LaScHf2O7 (Immm)

This crystal was derived from YScHf2O7 (C2; itself made from Y2Si2O7 by substitution) by replacing Y by La, then rearranging the Sc and La atoms into a pattern of space group C2.

Structure relaxed by PBEsol in the program VASP. Also run on that structure: the hybrid HSE06 (VASP) and r2SCAN (VASP). Relaxed separately: the machine-learned potential SevenNet-0.

Computing times, on virtual CPUs of a shared server
Method | k-points | One run
PBEsol (VASP) | 4×3×3 | 4.4 min on 4 CPUs
r2SCAN (VASP) | 4×3×3 | 5.9 min on 8 CPUs
HSE06 (VASP) | 2×2×2 | 7.5 min on 16 CPUs
SevenNet-0 | n/a | under 1 s on 1 CPU
One run is the wall time to compute the 22-atom cell from scratch, at fixed geometry with those k-points, plus any analysis of its bands, orbitals and charges, which differs between methods.

An atom moved by 1.0 Å as the cell relaxed, so its bonds may not be those that it was built with. The cell's proportions changed by 42% as it relaxed.

Orthorhombic, Immm (No. 71), with a = 7.106 Å, b = 7.302 Å, c = 10.553 Å
O 16o (0.282, 0.288, 0.1323), 4i (0, 0, 0.1609), 4j (1/2, 0, 0.1463), 4j (0, 1/2, 0.1185)
Sc 4f (0.231, 1/2, 0)
La 4e (0.254, 0, 0)
Hf 8l (0, 0.270, 0.2411)

La has 8 O at 2.33 to 2.53 Å; Hf has 7 O at 2.06 to 2.32 Å; Sc has 6 O at 2.06 to 2.11 Å.

Property | Method and value
Band gap (eV) | PBEsol gives 3.38, HSE06 gives 4.99, r2SCAN gives 3.87
Formation energy (eV/atom) | PBEsol gives −3.602, SevenNet-0 gives −3.527
Volume per atom (Å³) | PBEsol gives 12.44, SevenNet-0 gives 12.91
Bulk modulus (GPa) | SevenNet-0 gives 155
Harmonic-mean electron mass (m_e) | r2SCAN gives 5.774
Harmonic-mean hole mass (m_e) | PBEsol gives 1.30, r2SCAN gives 1.33

In PBEsol the gap is direct in this ordered cell; the valence edge is mainly O p; the conduction edge is mainly Hf d, O p and La d.

At 0 K, SevenNet-0 finds no imaginary vibration at the zone centre.